Relaxed structures from a DFT study of Mo on Al's site in AlN (P63mc)

They can include metastable forms, forms that only their symmetry keeps from distorting, and reference structures, such as a clean host or a free molecule. Many lattices were held, and may come from another functional.

A supercell with the defect (35 Al, 1 Mo and 36 N atoms, charge +3), relaxed in r2SCAN:
72
Lattice="9.3154 0 0 4.6577 8.0673 0 0 0 9.952" pbc="T T T"
Al 3.178 1.829 0.032
Al 6.137 1.829 0.032
Al 4.658 4.481 0.009
Al 7.694 4.527 0.032
Al 10.936 4.527 0.032
Al 6.215 7.089 0.032
Al 12.415 7.089 0.031
Al 9.315 7.171 0.021
N 9.315 1.792 1.832
N 3.103 1.793 1.903
N 6.213 1.793 1.904
N 4.658 4.481 1.9
N 7.763 4.479 1.903
N 10.867 4.479 1.903
N 6.208 7.172 1.903
N 9.315 7.171 1.909
N 12.422 7.172 1.903
Al 1.629 0.852 2.542
Al 4.657 0.886 2.513
Al 7.686 0.852 2.542
Al 3.115 3.591 2.516
Al 6.2 3.591 2.516
Al 9.315 3.673 2.542
Al 4.658 6.263 2.516
Al 7.771 6.279 2.513
Al 10.86 6.279 2.513
N 1.547 0.899 4.408
N 4.657 0.896 4.398
N 7.768 0.899 4.408
N 3.106 3.586 4.4
N 6.209 3.586 4.4
N 9.315 3.579 4.408
N 4.658 6.273 4.4
N 7.762 6.274 4.398
N 10.868 6.274 4.398
Al 3.12 1.803 4.984
Al 6.195 1.803 4.984
Al 9.315 1.792 4.983
Al 4.658 4.481 4.99
Al 7.746 4.489 4.984
Al 10.884 4.489 4.984
Al 6.208 7.153 4.984
Al 9.315 7.171 4.987
Al 12.422 7.153 4.984
N 3.109 1.795 6.889
N 6.206 1.795 6.889
N 9.315 1.792 6.917
N 4.658 4.482 6.888
N 7.758 4.484 6.889
N 10.872 4.483 6.889
N 6.21 7.166 6.889
N 9.315 7.171 6.885
N 12.421 7.166 6.889
Al 1.574 0.883 7.356
Al 7.741 0.883 7.356
Al 9.315 3.61 7.356
Al 4.658 0.887 7.457
Al 3.113 3.589 7.46
Al 6.203 3.589 7.46
Al 4.657 6.266 7.46
Al 7.77 6.279 7.457
Al 10.86 6.278 7.457
N 1.545 0.9 9.372
N 4.658 0.888 9.364
N 7.77 0.9 9.371
N 3.102 3.583 9.368
N 6.213 3.583 9.368
N 9.315 3.577 9.372
N 4.658 6.278 9.368
N 7.769 6.278 9.364
N 10.861 6.278 9.364
Mo 9.315 1.792 9.915

A supercell with the defect (95 Al, 1 Mo and 96 N atoms, charge +3), relaxed in r2SCAN:
192
Lattice="12.4205 0 0 6.2102 10.7565 0 0 0 14.928" pbc="T T T"
Al 3.196 1.832 0.026
Al 6.21 1.794 0.004
Al 9.224 1.831 0.026
Al 4.676 4.492 0.006
Al 7.745 4.492 0.005
Al 10.789 4.542 0.026
Al 14.052 4.541 0.026
Al 6.21 7.151 0.006
Al 9.314 7.17 0.003
Al 12.42 7.182 0.01
Al 15.527 7.17 0.004
Al 7.776 9.762 0.026
Al 17.066 9.762 0.026
Al 10.878 9.854 0.01
Al 13.963 9.854 0.01
N 12.419 1.792 1.819
N 3.102 1.794 1.898
N 6.21 1.793 1.898
N 9.317 1.794 1.898
N 4.654 4.48 1.899
N 7.765 4.48 1.899
N 10.867 4.479 1.897
N 13.973 4.479 1.898
N 6.21 7.174 1.899
N 9.314 7.17 1.898
N 12.42 7.168 1.903
N 15.526 7.17 1.898
N 7.76 9.861 1.897
N 10.866 9.861 1.903
N 13.975 9.861 1.903
N 17.08 9.861 1.898
Al 1.632 0.85 2.54
Al 4.675 0.889 2.509
Al 7.745 0.889 2.51
Al 10.788 0.85 2.541
Al 3.118 3.593 2.519
Al 6.21 3.587 2.502
Al 9.303 3.593 2.518
Al 12.42 3.678 2.54
Al 4.659 6.274 2.502
Al 7.761 6.274 2.502
Al 10.865 6.293 2.509
Al 13.976 6.293 2.509
Al 6.21 8.949 2.518
Al 9.33 8.952 2.509
Al 12.421 8.964 2.503
Al 15.511 8.952 2.509
N 1.544 0.902 4.395
N 4.654 0.899 4.396
N 7.767 0.899 4.396
N 10.877 0.902 4.395
N 3.103 3.584 4.4
N 6.211 3.586 4.393
N 9.318 3.585 4.4
N 12.421 3.576 4.395
N 4.658 6.275 4.393
N 7.764 6.275 4.393
N 10.869 6.271 4.396
N 13.973 6.271 4.396
N 6.211 8.967 4.4
N 9.312 8.967 4.396
N 12.421 8.964 4.394
N 15.53 8.967 4.396
Al 3.113 1.798 5.006
Al 6.21 1.796 4.993
Al 9.308 1.798 5.006
Al 12.42 1.793 5.021
Al 4.662 4.485 4.993
Al 7.758 4.485 4.993
Al 10.86 4.486 5.006
Al 13.981 4.486 5.006
Al 6.21 7.165 4.993
Al 9.313 7.169 4.993
Al 12.42 7.173 4.993
Al 15.528 7.169 4.993
Al 7.762 9.851 5.006
Al 10.87 9.859 4.993
Al 13.971 9.859 4.993
Al 17.079 9.851 5.006
N 3.101 1.791 6.896
N 6.21 1.793 6.885
N 9.318 1.791 6.896
N 12.42 1.792 6.909
N 4.657 4.481 6.886
N 7.763 4.481 6.886
N 10.871 4.479 6.896
N 13.969 4.479 6.896
N 6.21 7.171 6.886
N 9.315 7.17 6.885
N 12.42 7.17 6.886
N 15.525 7.17 6.885
N 7.762 9.863 6.896
N 10.867 9.86 6.886
N 13.973 9.86 6.886
N 17.078 9.863 6.896
Al 1.557 0.894 7.49
Al 4.662 0.894 7.474
Al 7.758 0.894 7.474
Al 10.863 0.894 7.49
Al 3.11 3.588 7.476
Al 6.21 3.586 7.474
Al 9.311 3.588 7.477
Al 12.42 3.591 7.49
Al 4.658 6.274 7.474
Al 7.763 6.274 7.474
Al 10.868 6.28 7.475
Al 13.973 6.28 7.474
Al 6.21 8.958 7.477
Al 9.32 8.961 7.475
Al 12.421 8.964 7.473
Al 15.521 8.961 7.474
N 1.555 0.896 9.402
N 4.661 0.895 9.374
N 7.761 0.896 9.374
N 10.866 0.896 9.402
N 3.108 3.588 9.377
N 6.211 3.586 9.373
N 9.313 3.588 9.377
N 12.421 3.588 9.402
N 4.658 6.275 9.373
N 7.764 6.275 9.373
N 10.868 6.278 9.374
N 13.974 6.278 9.374
N 6.211 8.961 9.377
N 9.318 8.963 9.374
N 12.421 8.964 9.371
N 15.524 8.963 9.374
Al 3.122 1.799 9.943
Al 9.298 1.799 9.943
Al 12.42 1.793 9.932
Al 10.854 4.494 9.943
Al 13.987 4.494 9.943
Al 7.766 9.842 9.943
Al 17.075 9.842 9.943
Al 6.21 1.795 9.952
Al 4.664 4.486 9.953
Al 7.756 4.486 9.953
Al 6.21 7.164 9.953
Al 9.314 7.17 9.952
Al 12.42 7.175 9.952
Al 15.527 7.17 9.952
Al 10.872 9.858 9.952
Al 13.969 9.858 9.952
N 3.113 1.797 11.862
N 6.21 1.794 11.857
N 9.307 1.797 11.862
N 12.42 1.792 11.895
N 4.66 4.483 11.858
N 7.76 4.483 11.858
N 10.86 4.486 11.863
N 13.981 4.486 11.862
N 6.21 7.168 11.858
N 9.314 7.17 11.857
N 12.42 7.171 11.856
N 15.527 7.17 11.857
N 7.763 9.851 11.863
N 10.868 9.86 11.856
N 13.972 9.86 11.856
N 17.078 9.85 11.862
Al 1.579 0.882 12.316
Al 10.841 0.881 12.316
Al 12.421 3.615 12.316
Al 4.671 0.89 12.429
Al 7.749 0.89 12.429
Al 3.119 3.594 12.429
Al 6.21 3.586 12.435
Al 9.301 3.594 12.429
Al 4.658 6.274 12.436
Al 7.762 6.274 12.436
Al 10.867 6.289 12.43
Al 13.974 6.289 12.429
Al 6.21 8.948 12.429
Al 9.328 8.956 12.43
Al 12.421 8.964 12.437
Al 15.513 8.956 12.43
N 1.55 0.902 14.341
N 4.66 0.889 14.336
N 7.761 0.889 14.336
N 10.871 0.899 14.342
N 3.106 3.586 14.339
N 6.211 3.582 14.341
N 9.317 3.586 14.339
N 12.423 3.58 14.341
N 4.655 6.277 14.341
N 7.767 6.277 14.341
N 10.873 6.28 14.337
N 13.968 6.28 14.336
N 6.211 8.965 14.339
N 9.323 8.966 14.337
N 12.421 8.964 14.341
N 15.518 8.966 14.336
Mo 12.42 1.792 14.877

A supercell with the defect (35 Al, 1 Mo and 36 N atoms, charge +3), relaxed in HSE06 with r2SCAN's correction to the forces for the k-mesh:
72
Lattice="9.3133 0 0 4.6567 8.0656 0 0 0 9.9491" pbc="T T T"
Al 3.178 1.83 0.03
Al 6.135 1.831 0.03
Al 4.657 4.481 0.007
Al 7.692 4.526 0.03
Al 10.935 4.526 0.03
Al 6.213 7.087 0.03
Al 12.414 7.087 0.03
Al 9.314 7.17 0.02
N 9.311 1.79 1.817
N 3.1 1.791 1.901
N 6.208 1.791 1.901
N 4.654 4.479 1.897
N 7.758 4.476 1.9
N 10.863 4.476 1.901
N 6.204 7.168 1.901
N 9.311 7.167 1.907
N 12.417 7.168 1.901
Al 1.631 0.85 2.538
Al 4.656 0.887 2.511
Al 7.682 0.85 2.538
Al 3.114 3.59 2.513
Al 6.198 3.59 2.513
Al 9.313 3.676 2.538
Al 4.656 6.261 2.513
Al 7.769 6.278 2.511
Al 10.857 6.278 2.511
N 1.549 0.902 4.402
N 4.659 0.899 4.394
N 7.769 0.901 4.402
N 3.108 3.588 4.396
N 6.21 3.588 4.396
N 9.316 3.581 4.402
N 4.659 6.274 4.396
N 7.763 6.275 4.395
N 10.869 6.275 4.395
Al 3.119 1.803 4.98
Al 6.195 1.803 4.98
Al 9.314 1.793 4.976
Al 4.657 4.481 4.986
Al 7.745 4.488 4.98
Al 10.882 4.488 4.98
Al 6.207 7.152 4.98
Al 9.314 7.17 4.984
Al 12.42 7.152 4.98
N 3.105 1.792 6.886
N 6.203 1.792 6.886
N 9.311 1.79 6.908
N 4.654 4.479 6.884
N 7.755 4.48 6.886
N 10.867 4.48 6.886
N 6.206 7.163 6.886
N 9.311 7.167 6.881
N 12.415 7.163 6.886
Al 1.572 0.884 7.351
Al 7.741 0.884 7.351
Al 9.313 3.608 7.351
Al 4.656 0.887 7.452
Al 3.112 3.589 7.455
Al 6.201 3.589 7.455
Al 4.656 6.265 7.455
Al 7.768 6.277 7.452
Al 10.858 6.277 7.452
N 1.535 0.91 9.373
N 4.659 0.891 9.36
N 7.783 0.91 9.373
N 3.104 3.585 9.363
N 6.214 3.585 9.363
N 9.316 3.564 9.373
N 4.659 6.279 9.363
N 7.77 6.279 9.36
N 10.862 6.279 9.36
Mo 9.313 1.793 9.915

A supercell with the defect (35 Al, 1 Mo and 36 N atoms, charge +3), relaxed in PBEsol with r2SCAN's correction to the forces for the k-mesh:
72
Lattice="9.3391 0 0 4.6695 8.0879 0 0 0 9.9644" pbc="T T T"
Al 3.185 1.834 0.028
Al 6.154 1.834 0.028
Al 4.67 4.494 0.006
Al 7.715 4.538 0.028
Al 10.964 4.538 0.028
Al 6.231 7.109 0.028
Al 12.448 7.109 0.028
Al 9.339 7.19 0.019
N 9.336 1.795 1.822
N 3.108 1.796 1.904
N 6.226 1.796 1.905
N 4.667 4.491 1.901
N 7.78 4.488 1.904
N 10.892 4.488 1.905
N 6.221 7.188 1.904
N 9.336 7.187 1.91
N 12.452 7.188 1.904
Al 1.631 0.855 2.54
Al 4.669 0.889 2.513
Al 7.708 0.855 2.541
Al 3.122 3.6 2.516
Al 6.216 3.6 2.516
Al 9.338 3.68 2.54
Al 4.669 6.279 2.515
Al 7.79 6.295 2.513
Al 10.887 6.295 2.513
N 1.553 0.905 4.412
N 4.672 0.902 4.402
N 7.792 0.905 4.412
N 3.117 3.598 4.404
N 6.228 3.598 4.404
N 9.342 3.59 4.412
N 4.672 6.292 4.404
N 7.785 6.293 4.402
N 10.899 6.293 4.402
Al 3.127 1.808 4.987
Al 6.212 1.808 4.987
Al 9.339 1.798 4.99
Al 4.67 4.494 4.992
Al 7.767 4.501 4.987
Al 10.912 4.501 4.987
Al 6.224 7.172 4.987
Al 9.339 7.19 4.99
Al 12.454 7.172 4.987
N 3.114 1.797 6.898
N 6.219 1.798 6.897
N 9.336 1.795 6.928
N 4.667 4.491 6.894
N 7.776 4.493 6.898
N 10.897 4.493 6.897
N 6.223 7.182 6.897
N 9.336 7.187 6.891
N 12.45 7.182 6.898
Al 1.578 0.886 7.367
Al 7.76 0.886 7.367
Al 9.339 3.619 7.367
Al 4.669 0.889 7.463
Al 3.12 3.599 7.466
Al 6.218 3.599 7.466
Al 4.669 6.281 7.466
Al 7.79 6.295 7.463
Al 10.887 6.295 7.463
N 1.548 0.908 9.385
N 4.672 0.892 9.374
N 7.796 0.907 9.385
N 3.113 3.596 9.376
N 6.232 3.595 9.376
N 9.342 3.584 9.386
N 4.673 6.296 9.376
N 7.793 6.297 9.374
N 10.891 6.297 9.374
Mo 9.339 1.798 9.921
